Relaxed structures: Cs2Al2As2O7

In Cs2Al2As2O7, a fraction x of the Cs atoms was replaced by Rb. Every composition used one cell of 13 atoms with 2 of these sites, and the atoms and the lattice relaxed.

Cs2Al2As2O7 (Imm2), relaxed in r2SCAN (VASP):
{"group": "Imm2", "cell": {"a": 5.49, "b": 10.045, "c": 8.909}, "sites": [["Al", "4d", 0, 0.3378, 0.0622], ["As", "4d", 0, 0.2009, 0.3832], ["Cs", "2a", 0, 0, 0.8026], ["Cs", "2b", 0, 0.5, 0.6561], ["O", "2b", 0, 0.5, 0.9992], ["O", "4d", 0, 0.3388, 0.2606], ["O", "8e", 0.2435, 0.2537, 0.4999]]}

Cs2Al2As2O7 (Imm2), relaxed in PBEsol (VASP):
{"group": "Imm2", "cell": {"a": 5.497, "b": 9.84, "c": 9.029}, "sites": [["Al", "4d", 0, 0.1653, 0.0613], ["As", "4d", 0, 0.2989, 0.3858], ["Cs", "2a", 0, 0, 0.6619], ["Cs", "2b", 0, 0.5, 0.8043], ["O", "2a", 0, 0, 0.9952], ["O", "4d", 0, 0.1618, 0.2576], ["O", "8e", 0.2443, 0.2393, 0.4997]]}

CsRbAl2As2O7 (Imm2), relaxed in PBEsol (VASP):
{"group": "Imm2", "cell": {"a": 5.515, "b": 9.625, "c": 8.938}, "sites": [["Al", "4d", 0, 0.167, 0.0599], ["As", "4d", 0, 0.2967, 0.3887], ["Cs", "2b", 0, 0.5, 0.8017], ["O", "2a", 0, 0, 0.9857], ["O", "4d", 0, 0.1582, 0.2576], ["O", "8e", 0.2434, 0.2337, 0.5033], ["Rb", "2a", 0, 0, 0.6564]]}

Rb2Al2As2O7 (Imm2), relaxed in PBEsol (VASP):
{"group": "Imm2", "cell": {"a": 5.465, "b": 9.471, "c": 9.004}, "sites": [["Al", "4d", 0, 0.1687, 0.0587], ["As", "4d", 0, 0.2946, 0.3883], ["O", "2a", 0, 0, 0.9828], ["O", "4d", 0, 0.1568, 0.2546], ["O", "8e", 0.245, 0.228, 0.5006], ["Rb", "2a", 0, 0, 0.6613], ["Rb", "2b", 0, 0.5, 0.8198]]}
